Relaxed structures from a DFT study of H on N's site in BN (F-43m)

They can include metastable forms and reference structures, such as a clean host or a free molecule. Learned potentials proposed many of the starting structures, and made any amorphous part.

A periodic cell (B64HN63, charge +2), relaxed in HSE06:
128
Lattice="-7.2194 0 7.2194 0 7.2194 7.2194 -7.2194 7.2194 0" pbc="T T T"
B -1.824 3.629 1.821
B -3.589 5.393 1.82
B -0.145 1.945 1.946
B -5.278 7.078 1.938
N -2.709 2.708 2.709
N -4.51 4.509 2.708
N -6.313 6.325 2.697
N -8.112 8.123 2.697
B -1.823 1.822 3.63
B -3.608 3.611 3.612
B -0.017 3.629 3.63
B -9.023 5.413 3.609
B -5.397 5.394 3.629
B -1.805 5.413 3.613
B -7.213 7.223 3.624
B -3.59 7.201 3.629
B -5.42 9.017 3.622
N -4.509 2.708 4.509
N -6.315 4.511 4.51
N -2.706 4.511 4.512
N -8.118 6.319 4.507
N -4.509 6.314 4.513
N -9.926 8.121 4.51
N -6.316 8.12 4.512
N -8.123 9.928 4.513
B -3.59 1.819 5.396
B -9.023 3.608 5.415
B -5.398 3.627 5.396
B -1.804 3.612 5.415
B -10.828 5.413 5.415
B -7.218 5.416 5.418
B -3.606 5.412 5.414
B -0.013 5.398 5.4
B -9.02 7.219 5.418
B -5.413 7.218 5.423
B -1.819 7.204 5.4
B -7.219 9.023 5.423
B -3.612 9.022 5.418
B -5.415 10.824 5.417
N -6.313 2.699 6.323
N -8.118 4.507 6.319
N -4.509 4.513 6.314
N -9.93 6.319 6.319
N -6.316 6.315 6.315
N -2.708 6.314 6.315
N -11.737 8.123 6.322
N -8.121 8.12 6.316
N -4.511 8.12 6.316
N -9.924 9.928 6.314
N -6.316 9.925 6.315
N -8.122 11.729 6.315
B -5.285 1.931 7.086
B -0.107 7.109 7.108
B -7.213 3.622 7.225
B -3.591 3.626 7.203
B -9.021 5.416 7.22
B -5.413 5.421 7.22
B -1.818 5.399 7.204
B -10.815 7.223 7.225
B -7.216 7.22 7.222
B -3.616 7.218 7.22
B -9.016 9.023 7.22
B -5.416 9.021 7.222
B -1.816 9.017 7.225
B -7.218 10.82 7.22
B -3.612 10.825 7.22
B -5.419 12.62 7.224
N -8.113 2.699 8.125
N -9.925 4.51 8.123
N -6.316 4.512 8.121
N -11.737 6.322 8.125
N -8.121 6.315 8.12
N -4.511 6.315 8.12
H -13.555 8.08 8.064
N -9.924 8.12 8.12
N -6.316 8.12 8.121
N -2.708 8.121 8.121
N -11.743 9.913 8.118
N -8.122 9.925 8.121
N -4.511 9.925 8.12
N -9.925 11.731 8.12
N -6.316 11.729 8.12
N -8.109 13.545 8.12
B -5.42 3.621 9.018
B -7.219 5.422 9.025
B -3.612 5.416 9.024
B -9.015 7.218 9.025
B -5.415 7.22 9.023
B -1.817 7.222 9.018
B -10.816 9.016 9.018
B -7.216 9.021 9.023
B -3.617 9.023 9.025
B -9.021 10.825 9.024
B -5.414 10.819 9.024
B -7.213 12.619 9.019
N -8.123 4.514 9.928
N -9.924 6.314 9.927
N -6.316 6.315 9.925
N -11.742 8.117 9.914
N -8.121 8.12 9.925
N -4.511 8.121 9.925
N -13.54 9.914 9.914
N -9.93 9.92 9.921
N -6.315 9.925 9.926
N -11.735 11.726 9.921
N -8.117 11.733 9.922
N -9.923 13.539 9.921
B -5.414 5.416 10.827
B -7.218 7.218 10.821
B -3.612 7.218 10.826
B -9.02 9.022 10.826
B -5.414 9.022 10.822
B -10.829 10.826 10.828
B -7.218 10.824 10.826
N -8.121 6.315 11.729
N -9.925 8.12 11.73
N -6.316 8.12 11.729
N -11.734 9.921 11.725
N -8.118 9.922 11.734
N -13.537 11.73 11.73
N -9.926 11.729 11.729
N -11.734 13.538 11.734
B -5.419 7.222 12.621
B -7.214 9.018 12.621
N -8.112 8.119 13.544
N -9.922 9.922 13.539
N -11.734 11.734 13.538
N -13.538 13.543 13.542

A periodic cell (B64HN63, charge +1, net moment 1 μB), relaxed in HSE06:
128
Lattice="-7.2194 0 7.2194 0 7.2194 7.2194 -7.2194 7.2194 0" pbc="T T T"
B -5.408 5.407 0.012
B -1.822 3.623 1.804
B -7.205 5.407 1.808
B -3.594 5.394 1.806
B -0.12 1.924 1.873
B -5.328 7.126 1.875
N -2.709 2.705 2.702
N -4.508 4.502 2.707
N -6.305 6.291 2.722
N -8.11 8.121 2.682
B -1.815 1.811 3.614
B -3.61 3.606 3.607
B -0.009 3.617 3.614
B -5.409 5.397 3.619
B -1.805 5.411 3.607
B -7.205 7.212 3.606
B -3.597 7.21 3.619
B -5.412 9.007 3.606
N -4.513 2.704 4.508
N -6.319 4.506 4.51
N -2.706 4.507 4.508
N -8.123 6.319 4.502
N -4.508 6.309 4.512
N -9.929 8.119 4.506
N -6.316 8.117 4.504
N -8.122 9.924 4.505
B -3.602 1.811 5.402
B -5.41 3.624 5.395
B -1.806 3.607 5.409
B -7.221 5.416 5.41
B -3.611 5.411 5.409
B -0.01 5.402 5.402
B -9.024 7.217 5.412
B -5.414 7.215 5.413
B -1.823 7.21 5.395
B -7.218 9.019 5.413
B -3.615 9.022 5.41
B -5.416 10.824 5.412
N -6.325 2.712 6.306
N -8.125 4.513 6.309
N -4.513 4.51 6.311
N -9.931 6.318 6.311
N -6.319 6.315 6.311
N -2.709 6.314 6.311
N -11.753 8.12 6.329
N -8.123 8.12 6.311
N -4.514 8.12 6.31
N -9.928 9.924 6.312
N -6.318 9.924 6.311
N -8.122 11.729 6.312
B -5.333 1.928 7.1
B -0.128 7.128 7.096
B -7.226 3.624 7.214
B -3.601 3.617 7.205
B -9.026 5.415 7.216
B -5.418 5.418 7.214
B -1.817 5.402 7.204
B -10.826 7.21 7.231
B -7.221 7.218 7.216
B -3.617 7.219 7.214
B -9.023 9.019 7.218
B -5.417 9.021 7.216
B -1.822 9.026 7.215
B -7.218 10.822 7.218
B -3.614 10.827 7.216
N -8.135 2.717 8.11
N -9.924 4.506 8.117
N -6.321 4.512 8.114
N -11.704 6.285 8.129
N -8.124 6.315 8.116
N -4.515 6.316 8.115
N -9.928 8.117 8.119
N -6.319 8.12 8.116
N -2.711 8.122 8.114
N -11.751 9.913 8.118
N -8.123 9.924 8.116
N -4.514 9.925 8.116
N -9.929 11.73 8.117
N -6.316 11.729 8.118
N -8.11 13.551 8.118
H -13.249 7.825 8.36
B -5.424 3.614 9.015
B -7.222 5.418 9.02
B -3.615 5.417 9.02
B -9.022 7.214 9.024
B -5.418 7.219 9.019
B -1.812 7.226 9.014
B -10.827 9.006 9.026
B -7.22 9.021 9.02
B -3.617 9.023 9.02
B -9.024 10.824 9.021
B -5.413 10.823 9.024
N -8.123 4.51 9.922
N -9.92 6.308 9.926
N -6.32 6.316 9.921
N -11.711 8.106 9.941
N -8.123 8.12 9.921
N -4.515 8.121 9.921
N -13.54 9.913 9.903
N -9.932 9.924 9.918
N -6.319 9.924 9.921
N -11.737 11.728 9.917
N -8.123 11.732 9.917
N -9.926 13.539 9.917
B -5.418 5.416 10.823
B -7.222 7.218 10.82
B -3.615 7.218 10.823
B -9.026 9.022 10.822
B -5.417 9.023 10.821
B -10.833 10.827 10.823
B -7.221 10.827 10.822
B -9.026 12.634 10.823
N -8.123 6.314 11.727
N -9.925 8.12 11.729
N -6.321 8.122 11.726
N -11.737 9.923 11.721
N -8.125 9.926 11.725
N -13.538 11.731 11.727
N -9.931 11.732 11.723
N -11.738 13.539 11.73
B -5.424 7.225 12.627
B -7.223 9.025 12.616
B -9.029 10.83 12.627
B -10.833 12.633 12.631
N -8.128 8.126 13.527
N -9.93 9.926 13.529
N -11.737 11.732 13.531
N -13.539 13.553 13.548

A periodic cell (B64HN63), relaxed in HSE06:
128
Lattice="-7.2194 0 7.2194 0 7.2194 7.2194 -7.2194 7.2194 0" pbc="T T T"
B -5.406 5.425 0.021
B -1.801 0.011 1.795
B -5.411 3.609 1.808
B -7.198 5.425 1.812
B -3.58 5.384 1.811
B -5.286 7.082 1.921
N -2.703 2.703 2.702
N -4.5 4.493 2.717
N -8.096 8.122 2.663
N -6.29 6.262 2.756
B -1.797 1.807 3.599
B -3.605 3.6 3.614
B -5.407 5.387 3.636
B -1.796 5.41 3.614
B -7.198 7.213 3.595
B -3.585 7.212 3.633
B -5.41 9.003 3.594
N -4.515 2.703 4.515
N -6.319 4.505 4.516
N -2.701 4.506 4.516
N -8.125 6.325 4.5
N -4.501 6.306 4.526
N -9.93 8.123 4.508
N -6.314 8.118 4.503
N -8.118 9.923 4.505
B -5.426 0.011 5.421
B -3.619 1.807 5.422
B -5.422 3.619 5.405
B -7.224 5.422 5.406
B -3.605 5.41 5.422
B -0.002 5.424 5.422
B -9.028 7.222 5.41
B -5.412 7.216 5.413
B -7.217 9.021 5.41
B -9.022 10.828 5.415
N -6.341 2.737 6.286
N -8.134 4.527 6.302
N -4.515 4.509 6.317
N -9.936 6.325 6.312
N -6.32 6.319 6.311
N -2.704 6.32 6.317
N -11.775 8.122 6.344
N -8.124 8.123 6.312
N -4.515 8.124 6.311
N -9.932 9.923 6.318
N -6.318 9.928 6.312
N -8.118 11.737 6.319
B -5.476 1.874 7.162
B -7.239 3.632 7.201
B -3.619 3.604 7.215
B -9.031 5.421 7.215
B -5.419 5.418 7.216
B -1.799 5.424 7.215
B -10.841 7.21 7.241
B -7.223 7.221 7.216
B -3.613 7.224 7.216
B -9.028 9.021 7.221
B -5.417 9.026 7.216
B -7.217 10.832 7.222
N -8.152 2.738 8.095
N -9.918 4.503 8.118
N -6.325 4.517 8.111
N -11.672 6.256 8.145
N -8.125 6.319 8.117
N -4.516 6.321 8.116
N -9.932 8.118 8.123
N -6.32 8.124 8.117
N -2.712 8.13 8.112
N -11.773 9.904 8.121
N -8.125 9.928 8.118
N -4.515 9.929 8.117
N -9.929 11.735 8.119
N -6.314 11.736 8.123
N -8.097 13.578 8.123
H -13.143 7.698 8.472
B -7.277 1.866 8.953
B -9.032 3.617 9.016
B -5.426 3.607 9.015
B -7.222 5.418 9.02
B -3.614 5.42 9.02
B -9.025 7.216 9.027
B -5.418 7.223 9.021
B -10.842 9.003 9.03
B -7.222 9.027 9.022
B -3.612 9.027 9.02
B -9.028 10.832 9.021
N -8.118 4.508 9.921
N -9.909 6.305 9.936
N -6.321 6.321 9.921
N -8.125 8.125 9.922
N -4.516 8.126 9.922
N -13.538 9.903 9.883
N -9.937 9.929 9.915
N -6.32 9.929 9.923
N -11.74 11.734 9.917
N -8.125 11.74 9.916
N -9.929 13.545 9.917
N -11.684 8.095 9.971
B -7.221 3.603 10.819
B -5.419 5.42 10.826
B -7.222 7.224 10.826
B -3.615 7.223 10.826
B -9.032 9.029 10.821
B -5.419 9.027 10.827
B -10.838 10.832 10.82
B -7.224 10.836 10.822
B -9.028 12.642 10.82
N -8.118 6.32 11.734
N -9.921 8.124 11.734
N -6.325 8.13 11.726
N -11.741 9.929 11.718
N -8.135 9.939 11.715
N -13.538 11.735 11.728
N -9.937 11.741 11.72
N -11.74 13.545 11.73
B -9.034 7.226 12.624
B -10.837 9.028 12.625
B -7.237 9.043 12.612
B -12.637 10.832 12.629
B -9.037 10.842 12.621
B -10.838 12.642 12.631
N -8.151 8.146 13.506
N -9.941 9.938 13.521
N -11.74 11.739 13.531
N -13.537 13.579 13.564
B -7.286 7.279 14.381
B -9.046 9.043 14.421
B -10.836 10.835 14.434

A periodic cell (B64HN63, charge -1, net moment 1 μB), relaxed in HSE06:
128
Lattice="-7.2194 0 7.2194 0 7.2194 7.2194 -7.2194 7.2194 0" pbc="T T T"
B -0.135 1.854 1.832
B -1.849 3.633 1.805
B -3.626 5.408 1.804
B -5.41 7.139 1.795
N -2.741 2.72 2.716
N -4.536 4.515 2.712
N -6.34 6.299 2.729
N -8.197 8.138 2.755
B -1.847 1.81 3.63
B -3.636 3.618 3.616
B -0.028 3.613 3.609
B -5.439 5.415 3.623
B -1.826 5.43 3.622
B -7.254 7.228 3.608
B -3.633 7.225 3.615
B -5.455 9.021 3.592
N -4.537 2.715 4.514
N -6.342 4.517 4.516
N -2.729 4.524 4.521
N -8.151 6.318 4.513
N -4.532 6.323 4.52
N -9.96 8.125 4.52
N -6.346 8.125 4.51
N -8.152 9.938 4.523
B -3.629 1.808 5.41
B -5.44 3.624 5.414
B -1.825 3.625 5.427
B -7.248 5.419 5.416
B -3.617 5.433 5.43
B -0.01 5.397 5.393
B -9.051 7.221 5.414
B -5.438 7.227 5.417
B -7.246 9.029 5.415
B -3.633 9.028 5.411
B -5.437 10.821 5.405
N -6.344 2.729 6.303
N -8.151 4.517 6.313
N -4.532 4.524 6.32
N -9.951 6.315 6.311
N -6.342 6.322 6.317
N -2.713 6.336 6.332
N -11.741 8.116 6.292
N -8.148 8.125 6.317
N -4.535 8.127 6.318
N -9.952 9.934 6.32
N -6.342 9.928 6.315
N -8.133 11.745 6.323
B -5.41 1.819 7.142
B -7.258 3.613 7.227
B -3.631 3.62 7.222
B -9.051 5.416 7.218
B -5.438 5.42 7.225
B -10.852 7.213 7.215
B -7.244 7.223 7.22
B -3.619 7.23 7.228
B -9.05 9.029 7.222
B -5.437 9.028 7.219
B -7.24 10.838 7.224
B -3.634 10.828 7.212
B -5.421 12.611 7.211
B -1.785 5.464 7.25
N -8.2 2.762 8.13
N -9.959 4.522 8.121
N -6.347 4.516 8.121
N -11.73 6.284 8.113
N -8.148 6.321 8.12
N -4.535 6.322 8.123
B -13.725 8.083 8.128
N -9.954 8.121 8.118
N -6.342 8.125 8.12
N -2.728 8.129 8.125
N -11.769 9.916 8.115
N -8.148 9.929 8.122
N -4.537 9.93 8.121
N -9.951 11.734 8.126
N -6.338 11.733 8.12
N -8.153 13.525 8.21
B -5.457 3.599 9.022
B -7.247 5.418 9.027
B -3.633 5.415 9.027
B -9.05 7.223 9.027
B -5.437 7.222 9.025
B -1.815 7.216 9.032
B -10.867 9.017 9.02
B -7.244 9.029 9.026
B -3.629 9.027 9.024
B -9.052 10.834 9.029
B -5.44 10.833 9.025
B -7.258 12.649 9.033
N -8.153 4.526 9.933
N -9.95 6.323 9.929
N -6.341 6.319 9.924
N -11.766 8.113 9.912
N -8.147 8.126 9.925
N -4.537 8.125 9.925
N -13.583 9.938 9.932
N -9.959 9.923 9.918
N -6.341 9.93 9.926
N -11.762 11.725 9.917
N -8.148 11.721 9.938
N -9.966 13.536 9.937
B -5.437 5.408 10.819
B -7.241 7.226 10.835
B -3.634 7.216 10.826
B -9.053 9.03 10.832
B -5.441 9.027 10.831
B -10.86 10.824 10.822
B -7.251 10.833 10.831
B -9.054 12.633 10.826
N -8.134 6.327 11.739
N -9.954 8.129 11.726
N -6.339 8.124 11.728
N -11.762 9.921 11.718
N -8.148 9.943 11.716
N -13.559 11.721 11.716
N -9.956 11.73 11.725
N -11.748 13.531 11.714
B -5.422 7.213 12.607
B -7.263 9.031 12.647
B -9.055 10.828 12.63
B -10.851 12.628 12.626
B -9.01 7.256 12.674
N -8.162 8.211 13.51
N -9.966 9.941 13.53
N -11.749 11.718 13.525
N -13.482 13.465 13.46
H -14.16 14.026 13.997
B -9.034 9.03 14.427

A periodic cell (B64HN63, charge -2), relaxed in HSE06:
128
Lattice="-7.2194 0 7.2194 0 7.2194 7.2194 -7.2194 7.2194 0" pbc="T T T"
B -0.1 1.833 1.833
B -1.838 3.619 1.797
B -3.629 5.409 1.8
B -5.441 7.146 1.823
N -2.736 2.713 2.709
N -4.536 4.511 2.71
N -6.343 6.279 2.745
N -8.187 8.129 2.744
B -1.839 1.799 3.618
B -3.634 3.614 3.61
B -0.023 3.615 3.612
B -5.449 5.41 3.621
B -1.825 5.428 3.619
B -7.251 7.219 3.601
B -3.635 7.231 3.616
B -5.449 9.022 3.597
N -4.535 2.714 4.505
N -6.345 4.516 4.513
N -2.728 4.521 4.517
N -8.154 6.316 4.514
N -4.534 6.32 4.52
N -9.954 8.123 4.512
N -6.346 8.123 4.511
N -8.149 9.935 4.519
B -3.628 1.803 5.405
B -5.449 3.623 5.407
B -1.825 3.622 5.426
B -7.251 5.415 5.413
B -3.621 5.431 5.429
B -0.012 5.41 5.406
B -9.054 7.218 5.412
B -5.438 7.224 5.414
B -7.246 9.027 5.413
B -3.632 9.03 5.412
B -5.438 10.826 5.41
N -6.343 2.748 6.274
N -8.153 4.517 6.312
N -4.534 4.523 6.316
N -9.954 6.316 6.312
N -6.344 6.319 6.316
N -2.719 6.333 6.329
N -11.729 8.125 6.273
N -8.15 8.123 6.317
N -4.538 8.126 6.317
N -9.95 9.933 6.316
N -6.343 9.928 6.315
N -8.135 11.742 6.323
B -5.444 1.82 7.138
B -7.251 3.601 7.218
B -3.636 3.617 7.228
B -9.054 5.413 7.216
B -5.438 5.416 7.222
B -10.868 7.219 7.216
B -7.246 7.22 7.219
B -3.618 7.227 7.225
B -9.056 9.028 7.221
B -5.437 9.027 7.219
B -7.243 10.839 7.225
B -3.633 10.829 7.211
B -5.426 12.625 7.223
B -9.013 12.676 7.261
N -8.185 2.746 8.125
N -9.955 4.516 8.119
N -6.345 4.514 8.119
N -11.729 6.28 8.122
N -8.15 6.32 8.119
N -4.537 6.32 8.122
N -9.959 8.123 8.118
N -6.344 8.124 8.119
N -2.728 8.124 8.121
N -11.755 9.936 8.112
N -8.151 9.928 8.122
N -4.537 9.928 8.119
N -9.959 11.728 8.124
N -6.341 11.731 8.121
B -13.527 8.186 8.183
N -8.18 13.492 8.203
B -5.45 3.598 9.021
B -7.246 5.414 9.024
B -3.632 5.413 9.029
B -9.055 7.223 9.026
B -5.437 7.221 9.024
B -10.876 9.021 9.02
B -7.247 9.029 9.026
B -3.625 9.022 9.019
B -9.058 10.835 9.03
B -5.443 10.834 9.024
B -7.271 12.653 9.027
B -9.023 14.421 9.016
N -8.15 4.523 9.93
N -9.95 6.321 9.929
N -6.342 6.319 9.923
N -11.753 8.115 9.935
N -8.15 8.126 9.924
N -4.537 8.123 9.923
N -13.574 9.947 9.945
N -9.962 9.924 9.92
N -6.344 9.929 9.925
N -11.764 11.729 9.922
N -8.155 11.716 9.941
N -9.969 13.534 9.939
B -5.438 5.411 10.824
B -7.243 7.226 10.836
B -3.634 7.213 10.826
B -9.058 9.032 10.833
B -5.442 9.027 10.83
B -10.862 10.826 10.825
B -7.258 10.833 10.831
B -9.058 12.631 10.826
N -8.136 6.327 11.736
N -9.959 8.128 11.724
N -6.341 8.125 11.725
N -11.763 9.926 11.726
N -8.155 9.944 11.712
N -13.56 11.73 11.726
N -9.96 11.731 11.728
N -11.753 13.533 11.718
B -5.423 7.224 12.618
B -7.271 9.029 12.65
B -9.058 10.827 12.629
B -10.856 12.631 12.629
B -9.015 7.264 12.671
N -8.182 8.206 13.485
N -9.969 9.943 13.53
N -11.754 11.724 13.53
N -13.493 13.487 13.479
H -14.173 14.058 14.024
B -9.021 9.015 14.419

A periodic cell (B64HN63, charge -4), relaxed in HSE06:
128
Lattice="-7.2194 0 7.2194 0 7.2194 7.2194 -7.2194 7.2194 0" pbc="T T T"
B -3.598 1.8 1.802
B -0.006 1.811 1.814
B -5.412 3.614 1.802
B -7.215 5.432 1.8
B -8.999 7.216 1.801
B -5.4 7.207 1.814
N -2.706 2.704 2.701
N -4.508 4.505 2.7
N -6.309 6.283 2.732
N -8.149 8.121 2.733
B -5.41 1.801 3.625
B -7.22 3.615 3.613
B -3.616 3.596 3.612
B -9.016 5.415 3.603
B -5.429 5.41 3.607
B -10.816 7.21 3.612
B -7.215 7.216 3.585
B -9.021 9.003 3.608
N -4.512 2.699 4.505
N -6.313 4.526 4.49
N -2.705 4.506 4.508
N -8.115 6.316 4.504
N -4.507 6.314 4.51
N -9.905 8.117 4.49
N -6.312 8.12 4.505
N -8.117 9.924 4.51
B -7.192 1.833 5.443
B -9.012 3.613 5.405
B -5.452 3.576 5.44
B -10.818 5.419 5.405
B -7.221 5.405 5.403
B -3.616 5.403 5.42
B -12.598 7.239 5.444
B -9.025 7.211 5.403
B -5.412 7.215 5.403
B -10.854 8.979 5.44
B -7.216 9.019 5.403
B -9.028 10.814 5.421
N -6.41 2.807 6.207
N -11.624 8.021 6.207
N -8.135 4.531 6.306
N -4.513 4.509 6.316
N -9.9 6.296 6.305
N -6.312 6.316 6.309
N -2.707 6.313 6.311
N -8.114 8.118 6.31
N -4.507 8.121 6.311
N -9.922 9.918 6.317
N -6.31 9.925 6.311
N -8.117 11.724 6.31
B -8.991 1.802 7.214
B -10.818 3.613 7.208
B -7.191 3.571 7.184
B -12.628 5.441 7.214
B -9.02 5.411 7.197
B -5.41 5.392 7.216
B -10.859 7.24 7.184
B -7.217 7.213 7.21
B -3.597 7.215 7.217
B -0.011 7.202 7.204
B -9.038 9.021 7.216
B -5.408 9.024 7.213
B -7.216 10.834 7.218
B -9.022 12.627 7.233
B -10.852 10.798 7.258
H -12.916 8.739 7.498
N -8.146 2.733 8.114
N -9.921 4.509 8.112
N -6.306 4.509 8.111
N -11.698 6.285 8.114
N -8.115 6.316 8.113
N -4.505 6.316 8.117
B -13.562 8.089 8.142
N -9.922 8.125 8.112
N -6.31 8.12 8.114
N -2.701 8.119 8.115
N -8.115 9.925 8.117
N -4.507 9.924 8.113
N -9.905 11.746 8.117
N -6.311 11.731 8.115
N -8.149 13.501 8.112
N -11.621 10.029 8.216
B -9.016 3.606 9.001
B -10.825 5.415 9.001
B -7.205 5.4 9.01
B -9.03 7.226 9.01
B -5.405 7.213 9.023
B -7.217 9.027 9.023
B -10.857 9.055 8.999
B -12.596 10.792 8.999
B -9.024 10.835 9.027
B -10.815 12.626 9.027
N -8.116 4.513 9.92
N -9.919 6.316 9.919
N -6.309 6.315 9.918
N -8.115 8.122 9.918
N -4.505 8.118 9.918
N -9.899 9.931 9.94
N -6.313 9.925 9.919
N -8.115 11.732 9.92
N -11.72 11.751 9.94
N -9.919 13.535 9.92
N -11.696 8.121 9.951
N -13.529 9.953 9.951
B -9.018 5.413 10.821
B -10.825 7.234 10.823
B -7.205 7.225 10.834
B -12.627 9.023 10.798
B -9.02 9.04 10.825
B -14.416 10.825 10.822
B -10.817 10.834 10.819
B -12.61 12.63 10.826
N -8.117 6.315 11.72
N -9.921 8.122 11.725
N -6.309 8.122 11.724
N -11.721 9.928 11.728
N -8.135 9.929 11.704
N -13.528 11.729 11.725
N -9.918 11.732 11.723
N -11.721 13.515 11.704
B -9.018 7.233 12.629
B -10.819 9.029 12.624
B -12.621 10.832 12.624
B -14.417 12.633 12.629
N -8.148 8.12 13.498
N -9.924 9.928 13.526
N -11.722 11.727 13.526
N -13.53 13.503 13.499

A periodic cell (B64HN63, charge -3, net moment 1 μB), relaxed in HSE06:
128
Lattice="-7.2194 0 7.2194 0 7.2194 7.2194 -7.2194 7.2194 0" pbc="T T T"
B -0.071 1.804 1.804
B -1.834 3.612 1.79
B -3.633 5.412 1.794
B -5.445 7.173 1.81
N -2.737 2.709 2.706
N -4.538 4.51 2.707
N -6.346 6.282 2.74
N -8.184 8.122 2.738
B -1.834 1.794 3.611
B -3.636 3.611 3.608
B -0.017 3.613 3.61
B -5.455 5.413 3.613
B -1.822 5.428 3.62
B -7.252 7.217 3.591
B -3.639 7.234 3.61
B -5.448 9.021 3.588
N -4.537 2.711 4.504
N -6.347 4.514 4.51
N -2.729 4.519 4.514
N -8.155 6.312 4.512
N -4.538 6.319 4.516
N -9.954 8.122 4.509
N -6.347 8.121 4.508
N -8.149 9.932 4.515
B -3.631 1.798 5.408
B -5.454 3.616 5.409
B -1.821 3.624 5.425
B -7.254 5.411 5.41
B -3.626 5.43 5.426
B -0.003 5.446 5.443
B -9.055 7.215 5.408
B -5.441 7.223 5.409
B -7.246 9.026 5.408
B -3.635 9.031 5.407
B -5.439 10.831 5.407
N -6.345 2.743 6.276
N -8.155 4.514 6.31
N -4.537 4.52 6.314
N -9.953 6.314 6.309
N -6.347 6.318 6.314
N -2.729 6.329 6.325
N -11.725 8.123 6.274
N -8.15 8.121 6.314
N -4.542 8.124 6.314
N -9.948 9.932 6.314
N -6.345 9.926 6.313
N -8.14 11.742 6.325
B -5.444 1.811 7.167
B -7.25 3.591 7.216
B -3.638 3.613 7.231
B -9.055 5.41 7.212
B -5.441 5.411 7.221
H -13.903 7.169 7.156
B -10.874 7.219 7.216
B -7.249 7.218 7.216
B -3.62 7.224 7.222
B -9.057 9.028 7.22
B -5.439 9.027 7.215
B -7.245 10.845 7.222
B -3.635 10.828 7.206
B -9.02 12.672 7.264
N -8.183 2.74 8.118
N -9.954 4.514 8.117
N -6.347 4.512 8.117
N -11.725 6.281 8.118
N -8.15 6.318 8.117
N -4.542 6.317 8.12
B -13.565 8.118 8.114
N -9.957 8.122 8.117
N -6.346 8.122 8.118
N -2.734 8.12 8.118
N -11.747 9.943 8.11
N -8.151 9.927 8.12
N -4.54 9.926 8.117
N -9.969 11.72 8.122
N -6.344 11.731 8.116
N -8.221 13.462 8.214
B -5.449 3.589 9.019
B -7.246 5.41 9.024
B -3.635 5.408 9.028
B -9.057 7.222 9.025
B -5.439 7.217 9.025
B -10.881 9.021 9.018
B -7.25 9.028 9.026
B -3.626 9.019 9.015
B -9.062 10.834 9.029
B -5.447 10.837 9.018
B -7.277 12.66 9.014
B -9.024 14.412 9.009
N -8.149 4.519 9.927
N -9.949 6.319 9.927
N -6.344 6.317 9.922
N -11.746 8.114 9.94
N -8.151 8.124 9.922
N -4.54 8.121 9.922
N -13.573 9.943 9.94
N -9.963 9.923 9.92
N -6.346 9.927 9.922
N -11.766 11.727 9.921
N -8.157 11.711 9.94
N -9.977 13.53 9.941
B -5.439 5.408 10.829
B -7.244 7.224 10.843
B -3.635 7.208 10.826
B -9.062 9.03 10.832
B -5.447 9.022 10.833
B -10.864 10.825 10.823
B -7.263 10.831 10.829
B -9.06 12.628 10.822
N -8.14 6.329 11.736
N -9.969 8.126 11.716
N -6.343 8.121 11.726
N -11.765 9.925 11.723
N -8.156 9.944 11.707
N -13.562 11.729 11.726
N -9.96 11.728 11.725
N -11.746 13.531 11.711
B -5.431 7.204 12.633
B -9.06 10.823 12.627
B -10.858 12.627 12.626
B -9.02 7.266 12.669
B -7.278 9.015 12.658
N -8.222 8.216 13.457
N -9.976 9.944 13.527
N -11.746 11.716 13.527
N -13.47 13.479 13.473
B -9.022 9.009 14.411
B -12.652 12.639 14.421
